Relaxed structures: Cu3P

In Cu3P, every Cu atom was replaced by Na or Ag. Each began in the structure of Cu3P, and the atoms and the lattice relaxed within its symmetry.

Cu3P (Pm-3m), unstable to distortion according to a learned potential, relaxed in WC (GPAW):
{"group": "Pm-3m", "cell": {"a": 4.337}, "sites": [["Cu", "3c", 0, 0.5, 0.5], ["P", "1b", 0.5, 0.5, 0.5]]}

Cu3P (Pm-3m), unstable to distortion according to a learned potential, relaxed in revTPSS (VASP):
{"group": "Pm-3m", "cell": {"a": 4.332}, "sites": [["Cu", "3c", 0, 0.5, 0.5], ["P", "1b", 0.5, 0.5, 0.5]]}

Cu3P (Pm-3m), unstable to distortion according to a learned potential, relaxed in HISS (our DFT code):
{"group": "Pm-3m", "cell": {"a": 4.396}, "sites": [["Cu", "3c", 0, 0.5, 0.5], ["P", "1b", 0.5, 0.5, 0.5]]}

Cu3P (Pm-3m), unstable to distortion according to a learned potential, relaxed in optB88-vdW (CP2K):
{"group": "Pm-3m", "cell": {"a": 4.427}, "sites": [["Cu", "3c", 0, 0.5, 0.5], ["P", "1b", 0.5, 0.5, 0.5]]}

Na3P (Pm-3m), relaxed in HSE06 (our DFT code):
{"group": "Pm-3m", "cell": {"a": 5.478}, "sites": [["Na", "3c", 0, 0.5, 0.5], ["P", "1b", 0.5, 0.5, 0.5]]}

Na3P (Pm-3m), relaxed in PBEsol (our DFT code):
{"group": "Pm-3m", "cell": {"a": 5.462}, "sites": [["Na", "3c", 0, 0.5, 0.5], ["P", "1b", 0.5, 0.5, 0.5]]}

Na3P (Pm-3m), relaxed in r2SCAN (our DFT code):
{"group": "Pm-3m", "cell": {"a": 5.485}, "sites": [["Na", "3c", 0, 0.5, 0.5], ["P", "1b", 0.5, 0.5, 0.5]]}

Na3P (Pm-3m), relaxed in WC (GPAW):
{"group": "Pm-3m", "cell": {"a": 5.479}, "sites": [["Na", "3c", 0, 0.5, 0.5], ["P", "1b", 0.5, 0.5, 0.5]]}

Na3P (Pm-3m), relaxed in revTPSS (VASP):
{"group": "Pm-3m", "cell": {"a": 5.514}, "sites": [["Na", "3c", 0, 0.5, 0.5], ["P", "1b", 0.5, 0.5, 0.5]]}

Na3P (Pm-3m), relaxed in HISS (our DFT code):
{"group": "Pm-3m", "cell": {"a": 5.48}, "sites": [["Na", "3c", 0, 0.5, 0.5], ["P", "1b", 0.5, 0.5, 0.5]]}

Na3P (Pm-3m), relaxed in optB88-vdW (CP2K):
{"group": "Pm-3m", "cell": {"a": 5.505}, "sites": [["Na", "3c", 0, 0.5, 0.5], ["P", "1b", 0.5, 0.5, 0.5]]}

Ag3P (Pm-3m), unstable to distortion according to a learned potential, relaxed in PBEsol (our DFT code):
{"group": "Pm-3m", "cell": {"a": 4.719}, "sites": [["Ag", "3c", 0, 0.5, 0.5], ["P", "1b", 0.5, 0.5, 0.5]]}

Ag3P (Pm-3m), unstable to distortion according to a learned potential, relaxed in r2SCAN (our DFT code):
{"group": "Pm-3m", "cell": {"a": 4.773}, "sites": [["Ag", "3c", 0, 0.5, 0.5], ["P", "1b", 0.5, 0.5, 0.5]]}

Ag3P (Pm-3m), unstable to distortion according to a learned potential, relaxed in WC (GPAW):
{"group": "Pm-3m", "cell": {"a": 4.729}, "sites": [["Ag", "3c", 0, 0.5, 0.5], ["P", "1b", 0.5, 0.5, 0.5]]}

Ag3P (Pm-3m), unstable to distortion according to a learned potential, relaxed in revTPSS (VASP):
{"group": "Pm-3m", "cell": {"a": 4.749}, "sites": [["Ag", "3c", 0, 0.5, 0.5], ["P", "1b", 0.5, 0.5, 0.5]]}

Ag3P (Pm-3m), unstable to distortion according to a learned potential, relaxed in HISS (our DFT code):
{"group": "Pm-3m", "cell": {"a": 4.806}, "sites": [["Ag", "3c", 0, 0.5, 0.5], ["P", "1b", 0.5, 0.5, 0.5]]}

Ag3P (Pm-3m), unstable to distortion according to a learned potential, relaxed in optB88-vdW (CP2K):
{"group": "Pm-3m", "cell": {"a": 4.853}, "sites": [["Ag", "3c", 0, 0.5, 0.5], ["P", "1b", 0.5, 0.5, 0.5]]}
